Crystal record: Zr3Ti5Si8 (Pm)

The starting structure is that of TiSi (Pnma), with 3/8 of the Ti replaced by Zr in one ordered arrangement.

The geometry is from r2SCAN (VASP, 450 eV cutoff) under symmetry constraints. Single-point runs followed with LDA (GPAW). Values from the machine-learned potential PET-OMat-S follow a separate relaxation.

Computing times, on virtual CPUs of a shared AMD EPYC server
Method | k-points | One run
r2SCAN (VASP) | 5×9×3 | not given
r2SCAN (GPAW) | 5×9×3 | 11 min on 8 CPUs
LDA (GPAW) | 5×9×3 | 4.5 min on 8 CPUs
v2-sregTM (VASP) | 5×9×3 | not given
TPSS (Quantum ESPRESSO) | 5×9×3 | not given
PET-OMat-S | n/a | under 1 s on 1 CPU
One run is the wall time to compute the 16-atom cell from scratch, at fixed geometry with those k-points, plus any analysis of its bands, orbitals and charges, which differs between methods.

The density of states is a broadened average over interpolated bands, and can be 20% or more from the value at the Fermi level itself.

The crystal is monoclinic (Pm). Its primitive cell in POSCAR format:
Zr3Ti5Si8
1.0
6.7066 0 0.0243
0 3.6967 0
0.0371 0 10.259
Si Ti Zr
8 5 3
Direct
0.552 0 0.4285
0.4495 0.5 0.0697
0.9481 0.5 0.1828
0.0275 0 0.3237
0.5303 0 0.9319
0.4517 0.5 0.5708
0.9762 0.5 0.6742
0.0628 0 0.8184
0.6703 0 0.1856
0.8227 0.5 0.4379
0.1706 0 0.0657
0.3287 0.5 0.8133
0.181 0 0.5605
0.3195 0.5 0.3141
0.6816 0 0.6866
0.8275 0.5 0.9364

Property | Method and value
Formation energy (eV/atom) | r2SCAN gives −0.841, PET-OMat-S gives −0.810
Bulk modulus (GPa) | PET-OMat-S gives 141
Density of states within 0.4 eV of E_F (states/eV per atom) | r2SCAN gives 0.35, LDA gives 0.40

At 0 K, PET-OMat-S finds no imaginary vibration in a supercell of 64 atoms.